Relaxed structures: Pb2HfNbO6

Biaxial strain was applied to Pb2HfNbO6 in the (110) plane. Positive strain is tensile. The atoms and the rest of the lattice relaxed, so that the only stress is the imposed one.

Pb2HfNbO6 (P4/mmm), -1.2% biaxial strain in the (110) plane, relaxed in PBEsol (VASP):
{"group": "Cmmm", "cell": {"a": 5.688, "b": 5.838, "c": 8.06}, "sites": [["Hf", "2b", 0, 0.5, 0], ["Nb", "2c", 0, 0.5, 0.5], ["O", "4e", 0.25, 0.25, 0], ["O", "4f", 0.25, 0.25, 0.5], ["O", "4l", 0, 0.5, 0.2543], ["Pb", "4k", 0, 0, 0.2487]]}

Pb2HfNbO6 (P4/mmm), +1.2% biaxial strain in the (110) plane, relaxed in PBEsol (VASP):
{"group": "Cmmm", "cell": {"a": 5.688, "b": 5.827, "c": 8.256}, "sites": [["Hf", "2b", 0, 0.5, 0], ["Nb", "2c", 0, 0.5, 0.5], ["O", "4e", 0.25, 0.25, 0], ["O", "4f", 0.25, 0.25, 0.5], ["O", "4l", 0, 0.5, 0.2541], ["Pb", "4k", 0, 0, 0.2479]]}

Pb2HfNbO6 (P4/mmm), +2.4% biaxial strain in the (110) plane, relaxed in PBEsol (VASP):
{"group": "Cmmm", "cell": {"a": 5.621, "b": 5.896, "c": 8.353}, "sites": [["Hf", "2b", 0, 0.5, 0], ["Nb", "2c", 0, 0.5, 0.5], ["O", "4e", 0.25, 0.25, 0], ["O", "4f", 0.25, 0.25, 0.5], ["O", "4l", 0, 0.5, 0.2542], ["Pb", "4k", 0, 0, 0.2481]]}

Pb2HfNbO6 (P4/mmm), +2.4% biaxial strain in the (110) plane, other dimensions held, relaxed in PBEsol (VASP):
{"group": "Cmmm", "cell": {"a": 5.757, "b": 5.896, "c": 8.353}, "sites": [["Hf", "2b", 0, 0.5, 0], ["Nb", "2c", 0, 0.5, 0.5], ["O", "4e", 0.25, 0.25, 0], ["O", "4f", 0.25, 0.25, 0.5], ["O", "4l", 0, 0.5, 0.2544], ["Pb", "4k", 0, 0, 0.2481]]}
